Relaxed structures: GeBi2Te4

Sheets with different numbers of (0001) layers were taken from layered GeBi2Te4, stacked as in the bulk. Each sheet stands free in vacuum, and its atoms and in-plane lattice relaxed.

GeBi2Te4 (R-3m), relaxed in rev-vdW-DF2 (Quantum ESPRESSO):
{"group": "R-3m", "cell": {"a": 4.361, "c": 41.34}, "sites": [["Bi", "6c", 0, 0, 0.4239], ["Ge", "3a", 0, 0, 0], ["Te", "6c", 0, 0, 0.1332], ["Te", "6c", 0, 0, 0.2933]]}

A sheet of GeBi2Te4 (R-3m), 1 layer, relaxed in rev-vdW-DF2 (Quantum ESPRESSO):
7
Lattice="4.3331 0 0 -2.1666 3.7526 0 0 0 24.0295" pbc="T T F"
Te 0 0 6.476
Bi 0 2.502 8.237
Te 2.167 1.251 10.344
Ge 0 0 12.015
Te 0 2.502 13.686
Bi 2.167 1.251 15.792
Te 0 0 17.553

A sheet of GeBi2Te4 (R-3m), 1 layer, relaxed in vdW-DF-cx (SIESTA):
7
Lattice="4.3428 0 0 -2.1714 3.761 0 0 0 24.0295" pbc="T T F"
Te 0 0 6.457
Bi 0 2.507 8.228
Te 2.171 1.254 10.332
Ge 0 0 12.015
Te 0 2.507 13.697
Bi 2.171 1.254 15.801
Te 0 0 17.573

A sheet of GeBi2Te4 (R-3m), 2 layers, relaxed in rev-vdW-DF2 (Quantum ESPRESSO):
14
Lattice="4.3471 0 0 -2.1736 3.7647 0 0 0 37.834" pbc="T T F"
Te 0 0 6.476
Bi 0 2.51 8.229
Te 2.174 1.255 10.332
Ge 0 0 11.991
Te 0 2.51 13.66
Bi 2.174 1.255 15.752
Te 0 0 17.523
Te 0 2.51 20.311
Bi 2.174 1.255 22.082
Te 0 0 24.174
Ge 0 2.51 25.843
Te 2.174 1.255 27.502
Bi 0 0 29.605
Te 0 2.51 31.358
